ScHfCN (R3m)

This crystal was modelled from ScTiCN (R3m; itself made from TiN by substitution) by replacing Ti by Hf.

Method
PBE: plane-wave DFT (VASP), gave the structure
PET-OMAD-S: machine-learned potential, relaxed for itself

Computing times, on virtual CPUs of a shared server
Method | k-points | One run
PBE (VASP) | 13×13×13 | 4.1 min on 1 CPU
r2SCAN (VASP) | 13×13×13 | 11 min on 2 CPUs
PET-OMAD-S | n/a | under 1 s on 1 CPU
One run is the wall time to compute the 4-atom cell from scratch, at fixed geometry with those k-points, plus any analysis of its bands, orbitals and charges, which differs between methods.

The density of states is a broadened average over interpolated bands, and can be 20% or more from the value at the Fermi level itself. The formation energy's elemental references include diamond-cubic C.

Structure
The crystal is trigonal (R3m). Its primitive cell in extended XYZ format, in Å:
4
Lattice="-1.6248 2.8142 0 1.6248 2.8142 0 -1.6248 -0.9381 -5.3164" pbc="T T T"
C -1.625 2.814 -4.031
N 0 1.876 -1.3
Sc 0 3.752 -2.657
Hf 0 1.876 -5.303

Properties
Property | PBE | PET-OMAD-S
Formation energy (eV/atom) | −1.378 | −1.468
Volume per atom (Å³) | 12.15 | 11.81
Bulk modulus (GPa) | n/a | 204
Density of states at E_F (states/eV per atom) | 0.10 | n/a

It has no band gap in PBE, and the states at the Fermi level are mainly C p, Sc d and N p.

Stability
At 0 K, PET-OMAD-S finds no imaginary vibration in a supercell of 16 atoms.